Crystal record: BaMn4O8 (I4/m)

The starting structure is Materials Project mp-1182375.

VASP relaxed the atoms and the lattice in PBE+U, with PBE PAW potentials (O, Mn_pv, Ba_sv_GW), a 520 eV cutoff, Gaussian smearing of 0.05 eV, U = 3.9 eV on Mn d and 7×7×7 k-points along the computed cell's own vectors. r2SCAN was run once at that geometry, with no U, from the same starting spins. The spins are collinear and spin–orbit coupling is left out, so no moment has an orbital part. An atom's moment is the part within a sphere round it, so the atoms' moments needn't add up to the cell's. In a test, such moments on V to Ni lay typically 0.2 to 0.4 μB from measured ordered moments. In a test, a search of spin orders like the one below ended with antiparallel spins for three in four known antiferromagnets, and with parallel ones for seven in eight ferromagnets.

Computing times, on virtual CPUs of a shared server
Method | k-points | Work | Runs | Total CPU time
PBE+U (VASP) | 7×7×7 | 1 cell of 13 atoms, relaxed | 7 | 5.2 h
r2SCAN (VASP) | 7×7×7 | 1 cell of 13 atoms, fixed geometry | 1 | 40 min
A total includes any relaxation, mostly from another method's geometry, and further runs for band edges, spin states, other properties or references, whose cells and meshes can differ.

A machine-learned potential finds that the relaxed structure, once disturbed, distorts and gains about 6 meV per atom or more. In a metal, r2SCAN tends to overstate moments. The PBE+U formation energy is against the pure elements, each relaxed by the same method but with no U on Mn. It includes the fitted corrections of Wang et al. (2021) that the Materials Project uses: −0.687 eV for each O and −1.668 eV for each Mn. In a test on known compounds, such values lay typically 0.05 eV per atom from measured enthalpies, and over 0.18 in one case of ten. It doesn't show whether the crystal is stable against other compounds.

The crystal is tetragonal, I4/m (No. 87), with a = 9.750 Å, c = 3.158 Å. These and the sites are of the conventional cell, and the computed one has 13 atoms.

Element | Site | Position | Spin moment in PBE+U (μB) | Spin moment in r2SCAN (μB)
O | 8h | 0.1503, 0.1938, 0 | −0.11 | −0.02
O | 8h | 0.1687, 0.4579, 0 | −0.14 | −0.05
Mn | 8h | 0.3486, 0.1642, 0 | 3.68 | 3.46
Ba | 2b | 0, 0, 1/2 | 0.01 | 0.01

Net spin moment of the 13-atom cell: PBE+U gives 14.00 μB, r2SCAN gives 14.00 μB
Formation energy: PBE+U gives −2.126 eV/atom
Volume: PBE+U gives 11.55 Å³ per atom

In PBE+U the state given has parallel spins, and no gap or one of under 0.1 eV. Its spins started with sizes of 5 μB on Mn. The crystal was first relaxed from a start with parallel spins, and two other patterns of signs were then tried at that geometry. The first state is the one given. The nearest other had antiparallel spins that cancel, and lay 48 meV per atom of Mn above it. An order that wasn't tried may lie lower. The relaxation kept the symmetry of the atoms and their starting spins. Any distortions of under 0.02 Å were then averaged out. The crystal started in the space group C2/m and ended in I4/m.